Relaxed structures: CaSiN2

In CaSiN2, every Ca atom was replaced by Ba or Pb. Each began in the structure of CaSiN2, and the atoms and the lattice relaxed within its symmetry.

CaSiN2 (I-42d), relaxed in HSE06 (VASP):
{"group": "I-42d", "cell": {"a": 5.223, "c": 7.031}, "sites": [["Ca", "4a", 0, 0, 0], ["N", "8d", 0.1456, 0.25, 0.625], ["Si", "4b", 0, 0, 0.5]]}

CaSiN2 (I-42d), relaxed in PBEsol (VASP):
{"group": "I-42d", "cell": {"a": 5.236, "c": 6.957}, "sites": [["Ca", "4a", 0, 0, 0], ["N", "8d", 0.1499, 0.25, 0.625], ["Si", "4b", 0, 0, 0.5]]}

CaSiN2 (I-42d), relaxed in WC (Quantum ESPRESSO):
{"group": "I-42d", "cell": {"a": 5.234, "c": 6.976}, "sites": [["Ca", "4a", 0, 0, 0], ["N", "8d", 0.1508, 0.25, 0.625], ["Si", "4b", 0, 0, 0.5]]}

CaSiN2 (I-42d), relaxed in SCAN+rVV10 (VASP):
{"group": "I-42d", "cell": {"a": 5.233, "c": 6.949}, "sites": [["Ca", "4a", 0, 0, 0], ["N", "8d", 0.1463, 0.25, 0.625], ["Si", "4b", 0, 0, 0.5]]}

CaSiN2 (I-42d), relaxed in LAK (VASP):
{"group": "I-42d", "cell": {"a": 5.246, "c": 7.057}, "sites": [["Ca", "4a", 0, 0, 0], ["N", "8d", 0.1439, 0.25, 0.625], ["Si", "4b", 0, 0, 0.5]]}

CaSiN2 (I-42d), relaxed in HSE12 (VASP):
{"group": "I-42d", "cell": {"a": 5.215, "c": 7.016}, "sites": [["Ca", "4a", 0, 0, 0], ["N", "8d", 0.1451, 0.25, 0.625], ["Si", "4b", 0, 0, 0.5]]}

CaSiN2 (I-42d), relaxed in PBEsol+D3(BJ) (SIESTA):
{"group": "I-42d", "cell": {"a": 5.239, "c": 6.783}, "sites": [["Ca", "4a", 0, 0, 0], ["N", "8d", 0.1544, 0.25, 0.625], ["Si", "4b", 0, 0, 0.5]]}

BaSiN2 (I-42d), relaxed in PBEsol (VASP):
{"group": "I-42d", "cell": {"a": 5.52, "c": 7.474}, "sites": [["Ba", "4a", 0, 0, 0], ["N", "8d", 0.0964, 0.25, 0.625], ["Si", "4b", 0, 0, 0.5]]}

BaSiN2 (I-42d), relaxed in WC (Quantum ESPRESSO):
{"group": "I-42d", "cell": {"a": 5.542, "c": 7.499}, "sites": [["Ba", "4a", 0, 0, 0], ["N", "8d", 0.0951, 0.25, 0.625], ["Si", "4b", 0, 0, 0.5]]}

BaSiN2 (I-42d), relaxed in SCAN+rVV10 (VASP):
{"group": "I-42d", "cell": {"a": 5.515, "c": 7.513}, "sites": [["Ba", "4a", 0, 0, 0], ["N", "8d", 0.09, 0.25, 0.625], ["Si", "4b", 0, 0, 0.5]]}

BaSiN2 (I-42d), relaxed in LAK (VASP):
{"group": "I-42d", "cell": {"a": 5.548, "c": 7.621}, "sites": [["Ba", "4a", 0, 0, 0], ["N", "8d", 0.0855, 0.25, 0.625], ["Si", "4b", 0, 0, 0.5]]}

BaSiN2 (I-42d), relaxed in HSE12 (VASP):
{"group": "I-42d", "cell": {"a": 5.503, "c": 7.51}, "sites": [["Ba", "4a", 0, 0, 0], ["N", "8d", 0.0908, 0.25, 0.625], ["Si", "4b", 0, 0, 0.5]]}

BaSiN2 (I-42d), relaxed in PBEsol+D3(BJ) (SIESTA):
{"group": "I-42d", "cell": {"a": 5.533, "c": 7.362}, "sites": [["Ba", "4a", 0, 0, 0], ["N", "8d", 0.1012, 0.25, 0.625], ["Si", "4b", 0, 0, 0.5]]}

PbSiN2 (I-42d), unstable to distortion according to a learned potential, relaxed in HSE06 (VASP):
{"group": "I-42d", "cell": {"a": 5.388, "c": 7.417}, "sites": [["N", "8d", 0.1119, 0.25, 0.625], ["Pb", "4a", 0, 0, 0], ["Si", "4b", 0, 0, 0.5]]}

PbSiN2 (I-42d), unstable to distortion according to a learned potential, relaxed in PBEsol (VASP):
{"group": "I-42d", "cell": {"a": 5.403, "c": 7.381}, "sites": [["N", "8d", 0.1144, 0.25, 0.625], ["Pb", "4a", 0, 0, 0], ["Si", "4b", 0, 0, 0.5]]}

PbSiN2 (I-42d), unstable to distortion according to a learned potential, relaxed in r2SCAN (VASP):
{"group": "I-42d", "cell": {"a": 5.391, "c": 7.475}, "sites": [["N", "8d", 0.1104, 0.25, 0.625], ["Pb", "4a", 0, 0, 0], ["Si", "4b", 0, 0, 0.5]]}

PbSiN2 (I-42d), unstable to distortion according to a learned potential, relaxed in WC (Quantum ESPRESSO):
{"group": "I-42d", "cell": {"a": 5.414, "c": 7.396}, "sites": [["N", "8d", 0.1143, 0.25, 0.625], ["Pb", "4a", 0, 0, 0], ["Si", "4b", 0, 0, 0.5]]}

PbSiN2 (I-42d), unstable to distortion according to a learned potential, relaxed in SCAN+rVV10 (VASP):
{"group": "I-42d", "cell": {"a": 5.376, "c": 7.441}, "sites": [["N", "8d", 0.111, 0.25, 0.625], ["Pb", "4a", 0, 0, 0], ["Si", "4b", 0, 0, 0.5]]}

PbSiN2 (I-42d), unstable to distortion according to a learned potential, relaxed in LAK (VASP):
{"group": "I-42d", "cell": {"a": 5.425, "c": 7.571}, "sites": [["N", "8d", 0.1056, 0.25, 0.625], ["Pb", "4a", 0, 0, 0], ["Si", "4b", 0, 0, 0.5]]}

PbSiN2 (I-42d), unstable to distortion according to a learned potential, relaxed in HSE12 (VASP):
{"group": "I-42d", "cell": {"a": 5.378, "c": 7.392}, "sites": [["N", "8d", 0.1121, 0.25, 0.625], ["Pb", "4a", 0, 0, 0], ["Si", "4b", 0, 0, 0.5]]}

PbSiN2 (I-42d), unstable to distortion according to a learned potential, relaxed in PBEsol+D3(BJ) (SIESTA):
{"group": "I-42d", "cell": {"a": 5.441, "c": 7.216}, "sites": [["N", "8d", 0.1171, 0.25, 0.625], ["Pb", "4a", 0, 0, 0], ["Si", "4b", 0, 0, 0.5]]}

PbSiN2 (I-42d), held on the lattice of CaSiN2, relaxed in HSE06 (VASP):
{"group": "I-42d", "cell": {"a": 5.223, "c": 7.031}, "sites": [["N", "8d", 0.121, 0.25, 0.625], ["Pb", "4a", 0, 0, 0], ["Si", "4b", 0, 0, 0.5]]}

PbSiN2 (I-42d), held on the lattice of CaSiN2, relaxed in PBEsol (VASP):
{"group": "I-42d", "cell": {"a": 5.236, "c": 6.957}, "sites": [["N", "8d", 0.1244, 0.25, 0.625], ["Pb", "4a", 0, 0, 0], ["Si", "4b", 0, 0, 0.5]]}

PbSiN2 (I-42d), held on the lattice of CaSiN2, relaxed in r2SCAN (VASP):
{"group": "I-42d", "cell": {"a": 5.24, "c": 7.004}, "sites": [["N", "8d", 0.1201, 0.25, 0.625], ["Pb", "4a", 0, 0, 0], ["Si", "4b", 0, 0, 0.5]]}

PbSiN2 (I-42d), held on the lattice of CaSiN2, relaxed in WC (Quantum ESPRESSO):
{"group": "I-42d", "cell": {"a": 5.234, "c": 6.977}, "sites": [["N", "8d", 0.1242, 0.25, 0.625], ["Pb", "4a", 0, 0, 0], ["Si", "4b", 0, 0, 0.5]]}

PbSiN2 (I-42d), held on the lattice of CaSiN2, relaxed in SCAN+rVV10 (VASP):
{"group": "I-42d", "cell": {"a": 5.233, "c": 6.949}, "sites": [["N", "8d", 0.1206, 0.25, 0.625], ["Pb", "4a", 0, 0, 0], ["Si", "4b", 0, 0, 0.5]]}

PbSiN2 (I-42d), held on the lattice of CaSiN2, relaxed in LAK (VASP):
{"group": "I-42d", "cell": {"a": 5.246, "c": 7.057}, "sites": [["N", "8d", 0.1163, 0.25, 0.625], ["Pb", "4a", 0, 0, 0], ["Si", "4b", 0, 0, 0.5]]}

PbSiN2 (I-42d), held on the lattice of CaSiN2, relaxed in HSE12 (VASP):
{"group": "I-42d", "cell": {"a": 5.215, "c": 7.01}, "sites": [["N", "8d", 0.1211, 0.25, 0.625], ["Pb", "4a", 0, 0, 0], ["Si", "4b", 0, 0, 0.5]]}

PbSiN2 (I-42d), held on the lattice of CaSiN2, relaxed in PBEsol+D3(BJ) (SIESTA):
{"group": "I-42d", "cell": {"a": 5.239, "c": 6.782}, "sites": [["N", "8d", 0.1274, 0.25, 0.625], ["Pb", "4a", 0, 0, 0], ["Si", "4b", 0, 0, 0.5]]}
